Relaxed structures: H4SnNBr3

In H4SnNBr3, every Br atom was replaced by Cl or I. Each began in the structure of H4SnNBr3, and the atoms and the lattice relaxed within its symmetry.

H4SnNBr3 (R3), relaxed in HSE06 (VASP):
{"group": "R3", "cell": {"a": 7.78, "c": 12.05}, "sites": [["Br", "9b", 0.0879, 0.3389, 0.2408], ["H", "3a", 0, 0, 0.0865], ["H", "9b", 0.1299, 0.01, 0.9733], ["N", "3a", 0, 0, 0.0016], ["Sn", "3a", 0, 0, 0.4528]]}

H4SnNBr3 (R3), relaxed in PBEsol (GPAW):
{"group": "R3", "cell": {"a": 7.679, "c": 11.033}, "sites": [["Br", "9b", 0.0057, 0.4347, 0.9202], ["H", "3a", 0, 0, 0.0904], ["H", "9b", 0.1306, 0.0026, 0.9659], ["N", "3a", 0, 0, 0.9962], ["Sn", "3a", 0, 0, 0.4385]]}

H4SnNBr3 (R3), relaxed in r2SCAN (VASP):
{"group": "R3", "cell": {"a": 7.733, "c": 11.844}, "sites": [["Br", "9b", 0.0904, 0.3354, 0.2406], ["H", "3a", 0, 0, 0.0891], ["H", "9b", 0.1307, 0.0096, 0.9737], ["N", "3a", 0, 0, 0.0025], ["Sn", "3a", 0, 0, 0.4488]]}

H4SnNBr3 (R3), relaxed in LAK (VASP):
{"group": "R3", "cell": {"a": 7.712, "c": 12.268}, "sites": [["Br", "9b", 0.0024, 0.415, 0.9019], ["H", "3a", 0, 0, 0.0894], ["H", "9b", 0.1319, 0.0118, 0.9773], ["N", "3a", 0, 0, 0.0056], ["Sn", "3a", 0, 0, 0.4506]]}

H4SnNBr3 (R3), relaxed in PBEsol+D3(BJ) (SIESTA) (doubtful: it relaxed to a cell whose proportions differ from the given one's by over 8%):
{"group": "R3", "cell": {"a": 7.571, "c": 10.823}, "sites": [["Br", "9b", 0.0134, 0.4336, 0.9227], ["H", "3a", 0, 0, 0.0919], ["H", "9b", 0.0006, 0.1338, 0.9635], ["N", "3a", 0, 0, 0.9946], ["Sn", "3a", 0, 0, 0.4383]]}

H4SnNCl3 (R3), relaxed in HSE06 (VASP):
{"group": "R3", "cell": {"a": 7.419, "c": 11.74}, "sites": [["Cl", "9b", 0.0861, 0.3481, 0.2376], ["H", "3a", 0, 0, 0.0909], ["H", "9b", 0.1376, 0.014, 0.9744], ["N", "3a", 0, 0, 0.0038], ["Sn", "3a", 0, 0, 0.4524]]}

H4SnNCl3 (R3), relaxed in PBEsol (GPAW):
{"group": "R3", "cell": {"a": 7.3, "c": 10.801}, "sites": [["Cl", "9b", 0.0001, 0.4268, 0.9159], ["H", "3a", 0, 0, 0.0939], ["H", "9b", 0.1387, 0.0055, 0.9666], ["N", "3a", 0, 0, 0.9978], ["Sn", "3a", 0, 0, 0.4443]]}

H4SnNCl3 (R3), relaxed in r2SCAN (VASP):
{"group": "R3", "cell": {"a": 7.337, "c": 11.573}, "sites": [["Cl", "9b", 0.0879, 0.3429, 0.2362], ["H", "3a", 0, 0, 0.0942], ["H", "9b", 0.139, 0.0135, 0.9758], ["N", "3a", 0, 0, 0.0056], ["Sn", "3a", 0, 0, 0.4476]]}

H4SnNCl3 (R3), relaxed in LAK (VASP):
{"group": "R3", "cell": {"a": 7.281, "c": 11.83}, "sites": [["Cl", "9b", 0.0806, 0.3375, 0.232], ["H", "3a", 0, 0, 0.0955], ["H", "9b", 0.1409, 0.0161, 0.9791], ["N", "3a", 0, 0, 0.0087], ["Sn", "3a", 0, 0, 0.4458]]}

H4SnNCl3 (R3), relaxed in PBEsol+D3(BJ) (SIESTA) (doubtful: it relaxed to a cell whose proportions differ from the given one's by over 8%):
{"group": "R3", "cell": {"a": 7.265, "c": 10.316}, "sites": [["Cl", "9b", 0.0179, 0.4339, 0.9231], ["H", "3a", 0, 0, 0.0957], ["H", "9b", 0.0027, 0.1406, 0.9614], ["N", "3a", 0, 0, 0.9937], ["Sn", "3a", 0, 0, 0.4402]]}

H4SnNI3 (R3), relaxed in HSE06 (VASP):
{"group": "R3", "cell": {"a": 8.327, "c": 12.627}, "sites": [["H", "3a", 0, 0, 0.081], ["H", "9b", 0.1203, 0.0069, 0.973], ["I", "9b", 0.0005, 0.4228, 0.9101], ["N", "3a", 0, 0, 0.9999], ["Sn", "3a", 0, 0, 0.453]]}

H4SnNI3 (R3), relaxed in PBEsol (GPAW):
{"group": "R3", "cell": {"a": 8.214, "c": 11.663}, "sites": [["H", "3a", 0, 0, 0.0857], ["H", "9b", 0.1218, 0.002, 0.9677], ["I", "9b", 0.0057, 0.4365, 0.9211], ["N", "3a", 0, 0, 0.9965], ["Sn", "3a", 0, 0, 0.4345]]}

H4SnNI3 (R3), relaxed in r2SCAN (VASP):
{"group": "R3", "cell": {"a": 8.318, "c": 12.464}, "sites": [["H", "3a", 0, 0, 0.083], ["H", "9b", 0.1205, 0.0066, 0.9735], ["I", "9b", 0.0026, 0.4271, 0.9098], ["N", "3a", 0, 0, 0.0007], ["Sn", "3a", 0, 0, 0.45]]}

H4SnNI3 (R3), relaxed in LAK (VASP):
{"group": "R3", "cell": {"a": 8.31, "c": 13.131}, "sites": [["H", "3a", 0, 0, 0.0847], ["H", "9b", 0.1224, 0.0111, 0.9799], ["I", "9b", 0.0053, 0.4125, 0.9004], ["N", "3a", 0, 0, 0.0064], ["Sn", "3a", 0, 0, 0.4512]]}

H4SnNI3 (R3), relaxed in PBEsol+D3(BJ) (SIESTA):
{"group": "R3", "cell": {"a": 8.035, "c": 11.543}, "sites": [["H", "3a", 0, 0, 0.0878], ["H", "9b", 0.1266, 0.0016, 0.9671], ["I", "9b", 0.0081, 0.4314, 0.9217], ["N", "3a", 0, 0, 0.9965], ["Sn", "3a", 0, 0, 0.4325]]}

H4SnNCl3 (R3), held on the lattice of H4SnNBr3, relaxed in HSE06 (VASP):
{"group": "R3", "cell": {"a": 7.79, "c": 12.021}, "sites": [["Cl", "9b", 0.0822, 0.369, 0.2406], ["H", "3a", 0, 0, 0.0851], ["H", "9b", 0.1336, 0.0191, 0.9716], ["N", "3a", 0, 0, 0.0002], ["Sn", "3a", 0, 0, 0.4616]]}

H4SnNCl3 (R3), held on the lattice of H4SnNBr3, relaxed in PBEsol (GPAW):
{"group": "R3", "cell": {"a": 7.679, "c": 11.032}, "sites": [["Cl", "9b", 0.0879, 0.3562, 0.2471], ["H", "3a", 0, 0, 0.0909], ["H", "9b", 0.1354, 0.013, 0.9665], ["N", "3a", 0, 0, 0.9972], ["Sn", "3a", 0, 0, 0.4546]]}

H4SnNCl3 (R3), held on the lattice of H4SnNBr3, relaxed in r2SCAN (VASP):
{"group": "R3", "cell": {"a": 7.734, "c": 11.843}, "sites": [["Cl", "9b", 0.0837, 0.3637, 0.2363], ["H", "3a", 0, 0, 0.0905], ["H", "9b", 0.1342, 0.0182, 0.975], ["N", "3a", 0, 0, 0.0041], ["Sn", "3a", 0, 0, 0.455]]}

H4SnNCl3 (R3), held on the lattice of H4SnNBr3, relaxed in LAK (VASP):
{"group": "R3", "cell": {"a": 7.705, "c": 12.256}, "sites": [["Cl", "9b", 0.08, 0.3562, 0.232], ["H", "3a", 0, 0, 0.0909], ["H", "9b", 0.1342, 0.0172, 0.9786], ["N", "3a", 0, 0, 0.007], ["Sn", "3a", 0, 0, 0.4536]]}

H4SnNCl3 (R3), held on the lattice of H4SnNBr3, relaxed in PBEsol+D3(BJ) (SIESTA):
{"group": "R3", "cell": {"a": 7.57, "c": 10.826}, "sites": [["Cl", "9b", 0.0043, 0.4175, 0.9164], ["H", "3a", 0, 0, 0.0925], ["H", "9b", 0.135, 0.0027, 0.9642], ["N", "3a", 0, 0, 0.9954], ["Sn", "3a", 0, 0, 0.4534]]}
